Relaxed structures: TiSe2

The amount of Sc in a sheet of TiSe2 was varied, by putting it in place of one Ti atom in cells of 36, 21 and 12 atoms. In each cell the atoms and the in-plane lattice relaxed.

Sc substituting for Ti in a sheet of TiSe2, 8.33% Sc, relaxed in r2SCAN (VASP):
36
Lattice="0 12.3773 0 -10.7191 -6.1887 0 0 0 16.0945" pbc="T T F"
Se -8.841 -5.104 6.494
Se -7.132 -2.052 6.532
Se -3.576 -2.065 6.528
Se -8.93 1.014 6.532
Se -5.376 1.038 6.532
Se -1.878 1.084 6.494
Se -7.143 4.124 6.528
Se -3.587 4.137 6.532
Se 0 4.129 6.528
Se -5.343 7.227 6.532
Se -1.789 7.203 6.532
Se 0 10.209 6.494
Ti -8.936 -3.1 8.047
Ti -5.36 -3.094 8.047
Ti -7.146 0 8.047
Ti -3.567 0 8.047
Sc 0 0 8.047
Ti -8.936 3.1 8.047
Ti -5.36 3.094 8.047
Ti -1.783 3.089 8.047
Ti -7.152 6.189 8.047
Ti -3.573 6.189 8.047
Ti 0 6.189 8.047
Ti -1.783 9.288 8.047
Se -7.143 -4.124 9.567
Se -1.878 -1.084 9.6
Se -8.93 -1.014 9.563
Se -5.376 -1.038 9.563
Se -7.132 2.052 9.563
Se -3.576 2.065 9.567
Se 0 2.169 9.6
Se -8.841 5.104 9.6
Se -5.343 5.15 9.563
Se -1.789 5.175 9.563
Se -3.587 8.241 9.563
Se 0 8.248 9.567

Sc substituting for Ti in a sheet of TiSe2, 8.33% Sc, relaxed in PBEsol (GPAW):
36
Lattice="0 12.097 0 -10.4763 -6.0485 0 0 0 16.0945" pbc="T T F"
Se -8.645 -4.991 6.467
Se -6.97 -2.006 6.506
Se -3.495 -2.018 6.504
Se -8.728 0.991 6.506
Se -5.254 1.015 6.506
Se -1.831 1.057 6.467
Se -6.982 4.031 6.504
Se -3.506 4.042 6.506
Se 0 4.035 6.504
Se -1.748 7.039 6.506
Se -5.222 7.064 6.506
Se 0 9.983 6.467
Ti -8.732 -3.028 8.047
Ti -5.238 -3.024 8.047
Ti -6.984 0 8.047
Ti -3.488 0 8.047
Sc 0 0 8.047
Ti -8.732 3.028 8.047
Ti -5.238 3.024 8.047
Ti -1.744 3.021 8.047
Ti -6.988 6.049 8.047
Ti -3.492 6.049 8.047
Ti 0 6.049 8.047
Ti -1.744 9.076 8.047
Se -6.982 -4.031 9.591
Se -1.831 -1.057 9.627
Se -8.728 -0.991 9.589
Se -5.254 -1.015 9.589
Se -6.97 2.006 9.589
Se -3.495 2.018 9.591
Se 0 2.114 9.627
Se -8.645 4.991 9.627
Se -5.222 5.033 9.589
Se -1.748 5.058 9.589
Se -3.506 8.055 9.589
Se 0 8.062 9.591

Sc substituting for Ti in a sheet of TiSe2, 14.3% Sc, relaxed in r2SCAN (VASP):
21
Lattice="-1.7891 9.2964 0 -7.1564 -6.1976 0 0 0 16.0945" pbc="T T F"
Se -7.146 -2.079 6.529
Se -3.572 -2.051 6.529
Se -5.384 1.031 6.529
Se -1.877 1.087 6.489
Se -3.578 4.132 6.537
Se -7.066 4.181 6.489
Se -1.792 7.127 6.489
Ti -5.385 -3.099 8.045
Ti -7.148 0.015 8.045
Ti -3.569 -0.015 8.045
Sc 0 0 8.047
Ti -5.376 3.114 8.05
Ti -1.798 3.084 8.05
Ti -3.561 6.198 8.05
Se -7.154 -4.029 9.605
Se -1.88 -1.082 9.605
Se -5.367 -1.033 9.557
Se -7.068 2.012 9.605
Se -3.562 2.068 9.566
Se -5.374 5.149 9.566
Se -1.799 5.178 9.566

Sc substituting for Ti in a sheet of TiSe2, 14.3% Sc, relaxed in PBEsol (GPAW):
21
Lattice="-1.7493 9.0895 0 -6.9971 -6.0597 0 0 0 16.0945" pbc="T T F"
Se -6.986 -2.032 6.507
Se -3.493 -2.004 6.507
Se -5.264 1.007 6.507
Se -1.831 1.06 6.464
Se -3.499 4.04 6.51
Se -6.913 4.086 6.464
Se -1.751 6.974 6.464
Ti -5.265 -3.028 8.047
Ti -6.987 0.014 8.047
Ti -3.491 -0.016 8.047
Sc 0 0 8.047
Ti -5.255 3.046 8.047
Ti -1.759 3.016 8.047
Ti -3.481 6.058 8.047
Se -6.995 -3.944 9.631
Se -1.833 -1.056 9.631
Se -5.248 -1.01 9.585
Se -6.915 1.97 9.631
Se -3.482 2.023 9.588
Se -5.253 5.034 9.588
Se -1.76 5.062 9.588

Sc substituting for Ti in a sheet of TiSe2, 25% Sc, relaxed in r2SCAN (VASP):
12
Lattice="7.1856 0 0 -3.5928 6.2229 0 0 0 16.0945" pbc="T T F"
Se 1.869 1.079 6.496
Se 5.316 1.079 6.496
Se 0 4.149 6.524
Se 3.593 4.064 6.496
Sc 0 0 8.047
Ti 3.593 0 8.047
Ti -1.796 3.111 8.047
Ti 1.796 3.111 8.047
Se 3.593 2.074 9.57
Se 0 2.159 9.599
Se -1.723 5.144 9.599
Se 1.723 5.144 9.599

Sc substituting for Ti in a sheet of TiSe2, 25% Sc, relaxed in PBEsol (GPAW):
12
Lattice="7.029 0 0 -3.5145 6.0873 0 0 0 16.0945" pbc="T T F"
Se 1.825 1.054 6.473
Se 5.204 1.054 6.473
Se 3.515 3.98 6.473
Se 0 4.058 6.504
Sc 0 0 8.047
Ti 3.515 0 8.047
Ti -1.757 3.044 8.047
Ti 1.757 3.044 8.047
Se 3.515 2.029 9.59
Se 0 2.108 9.621
Se -1.689 5.034 9.621
Se 1.689 5.034 9.621
